Hexagonal MgYbGa4 from first principles

The starting structure is a calculated one from the Open Quantum Materials Database.

Our DFT code relaxed the cell in r2SCAN, with our DFT code's soft PAW datasets, plane waves to 500 eV, Gaussian smearing of 0.1 eV. That geometry also served for the hybrid HSE06 (our DFT code) and r2SCAN+SOC (our DFT code). A copy was also relaxed with PBEsol (our DFT code).

Computing times, on virtual CPUs of a shared Intel Xeon server
Method | k-points | One run
r2SCAN (our DFT code) | 11×11×6 | 89 s on 4 CPUs
r2SCAN (VASP) | 11×11×6 | not given
PBEsol (our DFT code) | 11×11×6 | 75 s on 2 CPUs
r2SCAN+SOC (our DFT code) | 11×11×6 | 9.1 min on 2 CPUs
HSE06 (our DFT code) | 10×10×6 | 2.8 min on 16 CPUs
HSE12s (our DFT code) | 10×10×6 | 2.8 min on 16 CPUs
One run is the wall time to compute the 6-atom cell from scratch, at fixed geometry with those k-points, plus any analysis of its bands, orbitals and charges, which differs between methods.

HSE06 tends to make a metal's bands too wide and its moments too large, so a GGA is often nearer to measurement. The density of states is a broadened average over interpolated bands, and can be 20% or more from the value at the Fermi level itself.

The crystal is hexagonal (P-6m2). Its primitive cell in extended XYZ format, in Å:
6
Lattice="4.3531 0 0 -2.1765 3.7699 0 0 0 6.9272" pbc="T T T"
Mg 0 0 3.464
Ga 0 2.513 1.465
Ga 0 2.513 5.462
Ga 2.177 1.257 2.097
Ga 2.177 1.257 4.83
Yb 0 0 0

At 0 K, PBEsol finds no imaginary vibration at the zone centre.

Property | Method and value
Formation energy (eV/atom) | r2SCAN gives −0.454, PBEsol gives −0.428
Volume per atom (Å³) | r2SCAN gives 18.95, PBEsol gives 18.56
Bulk modulus (GPa) | PBEsol gives 65
Density of states at E_F (states/eV per atom) | r2SCAN gives 0.26, HSE06 gives 0.16, PBEsol gives 0.37, r2SCAN+SOC gives 0.88
Shear modulus (GPa) | PBEsol gives 38
Debye temperature from elasticity (K) | PBEsol gives 289
Highest phonon at Γ (cm⁻¹) | PBEsol gives 220

It has no band gap in r2SCAN. It has none in HSE06 or HSE12s either. In VASP, r2SCAN gives a density of states at E_F of 0.18 states/eV per atom. The machine-learned potential SevenNet-0 disagrees on the shear modulus, giving 13 GPa.